Relaxed structures: Ca2LaBiO6

In Ca2LaBiO6, every Ca atom was replaced by Mg or Sr. Each began in the structure of Ca2LaBiO6, and the atoms and the lattice relaxed within its symmetry.

Ca2LaBiO6 (R-3), relaxed in HISS (our DFT code):
{"group": "R-3", "cell": {"a": 5.973, "c": 14.639}, "sites": [["Bi", "3b", 0, 0, 0.5], ["Ca", "6c", 0, 0, 0.2833], ["La", "3a", 0, 0, 0], ["O", "18f", 0.0232, 0.7361, 0.5863]]}

Ca2LaBiO6 (R-3), relaxed in AM05 (SIESTA):
{"group": "R-3", "cell": {"a": 6.036, "c": 15.004}, "sites": [["Bi", "3b", 0, 0, 0.5], ["Ca", "6c", 0, 0, 0.2869], ["La", "3a", 0, 0, 0], ["O", "18f", 0.0225, 0.7309, 0.5898]]}

Mg2LaBiO6 (R-3), relaxed in PBEsol (our DFT code):
{"group": "R-3", "cell": {"a": 5.635, "c": 14.996}, "sites": [["Bi", "3b", 0, 0, 0.5], ["La", "3a", 0, 0, 0], ["Mg", "6c", 0, 0, 0.3002], ["O", "18f", 0.02, 0.2979, 0.4093]]}

Mg2LaBiO6 (R-3), relaxed in r2SCAN (our DFT code):
{"group": "R-3", "cell": {"a": 5.641, "c": 14.976}, "sites": [["Bi", "3b", 0, 0, 0.5], ["La", "3a", 0, 0, 0], ["Mg", "6c", 0, 0, 0.2999], ["O", "18f", 0.0237, 0.7248, 0.4099]]}

Mg2LaBiO6 (R-3), relaxed in r2SCAN+rVV10 (our DFT code):
{"group": "R-3", "cell": {"a": 5.628, "c": 14.925}, "sites": [["Bi", "3b", 0, 0, 0.5], ["La", "3a", 0, 0, 0], ["Mg", "6c", 0, 0, 0.2995], ["O", "18f", 0.024, 0.7245, 0.41]]}

Mg2LaBiO6 (R-3), relaxed in HISS (our DFT code):
{"group": "R-3", "cell": {"a": 5.605, "c": 14.789}, "sites": [["Bi", "3b", 0, 0, 0.5], ["La", "3a", 0, 0, 0], ["Mg", "6c", 0, 0, 0.2986], ["O", "18f", 0.0235, 0.297, 0.4112]]}

Mg2LaBiO6 (R-3), relaxed in AM05 (SIESTA):
{"group": "R-3", "cell": {"a": 5.698, "c": 15.268}, "sites": [["Bi", "3b", 0, 0, 0.5], ["La", "3a", 0, 0, 0], ["Mg", "6c", 0, 0, 0.3024], ["O", "18f", 0.018, 0.7216, 0.4072]]}

Sr2LaBiO6 (R-3), relaxed in PBEsol (our DFT code):
{"group": "R-3", "cell": {"a": 6.14, "c": 14.669}, "sites": [["Bi", "3b", 0, 0, 0.5], ["La", "3a", 0, 0, 0], ["O", "18f", 0.0328, 0.6143, 0.2519], ["Sr", "6c", 0, 0, 0.2685]]}

Sr2LaBiO6 (R-3), relaxed in r2SCAN (our DFT code):
{"group": "R-3", "cell": {"a": 6.171, "c": 14.699}, "sites": [["Bi", "3b", 0, 0, 0.5], ["La", "3a", 0, 0, 0], ["O", "18f", 0.0339, 0.6136, 0.251], ["Sr", "6c", 0, 0, 0.2668]]}

Sr2LaBiO6 (R-3), relaxed in r2SCAN+rVV10 (our DFT code):
{"group": "R-3", "cell": {"a": 6.155, "c": 14.613}, "sites": [["Bi", "3b", 0, 0, 0.5], ["La", "3a", 0, 0, 0], ["O", "18f", 0.0334, 0.6138, 0.2509], ["Sr", "6c", 0, 0, 0.2656]]}

Sr2LaBiO6 (R-3), relaxed in HISS (our DFT code):
{"group": "R-3", "cell": {"a": 6.122, "c": 14.607}, "sites": [["Bi", "3b", 0, 0, 0.5], ["La", "3a", 0, 0, 0], ["O", "18f", 0.0367, 0.6139, 0.2502], ["Sr", "6c", 0, 0, 0.2676]]}

Sr2LaBiO6 (R-3), relaxed in AM05 (SIESTA):
{"group": "R-3", "cell": {"a": 6.203, "c": 14.85}, "sites": [["Bi", "3b", 0, 0, 0.5], ["La", "3a", 0, 0, 0], ["O", "18f", 0.032, 0.615, 0.2535], ["Sr", "6c", 0, 0, 0.2712]]}

Sr2LaBiO6 (R-3), held on the lattice of Ca2LaBiO6, relaxed in HSE06 (our DFT code):
{"group": "R-3", "cell": {"a": 5.992, "c": 14.741}, "sites": [["Bi", "3b", 0, 0, 0.5], ["La", "3a", 0, 0, 0], ["O", "18f", 0.0317, 0.6128, 0.2495], ["Sr", "6c", 0, 0, 0.2645]]}

Sr2LaBiO6 (R-3), held on the lattice of Ca2LaBiO6, relaxed in PBEsol (our DFT code):
{"group": "R-3", "cell": {"a": 5.983, "c": 14.758}, "sites": [["Bi", "3b", 0, 0, 0.5], ["La", "3a", 0, 0, 0], ["O", "18f", 0.03, 0.4167, 0.2507], ["Sr", "6c", 0, 0, 0.266]]}

Sr2LaBiO6 (R-3), held on the lattice of Ca2LaBiO6, relaxed in r2SCAN (our DFT code):
{"group": "R-3", "cell": {"a": 6.012, "c": 14.764}, "sites": [["Bi", "3b", 0, 0, 0.5], ["La", "3a", 0, 0, 0], ["O", "18f", 0.0307, 0.4183, 0.2497], ["Sr", "6c", 0, 0, 0.2637]]}

Sr2LaBiO6 (R-3), held on the lattice of Ca2LaBiO6, relaxed in r2SCAN+rVV10 (our DFT code):
{"group": "R-3", "cell": {"a": 5.999, "c": 14.68}, "sites": [["Bi", "3b", 0, 0, 0.5], ["La", "3a", 0, 0, 0], ["O", "18f", 0.0303, 0.6126, 0.2497], ["Sr", "6c", 0, 0, 0.2627]]}

Sr2LaBiO6 (R-3), held on the lattice of Ca2LaBiO6, relaxed in HISS (our DFT code):
{"group": "R-3", "cell": {"a": 5.973, "c": 14.636}, "sites": [["Bi", "3b", 0, 0, 0.5], ["La", "3a", 0, 0, 0], ["O", "18f", 0.0334, 0.4202, 0.2492], ["Sr", "6c", 0, 0, 0.2644]]}

Sr2LaBiO6 (R-3), held on the lattice of Ca2LaBiO6, relaxed in AM05 (SIESTA):
{"group": "R-3", "cell": {"a": 6.036, "c": 15.005}, "sites": [["Bi", "3b", 0, 0, 0.5], ["La", "3a", 0, 0, 0], ["O", "18f", 0.0296, 0.6134, 0.2524], ["Sr", "6c", 0, 0, 0.2699]]}
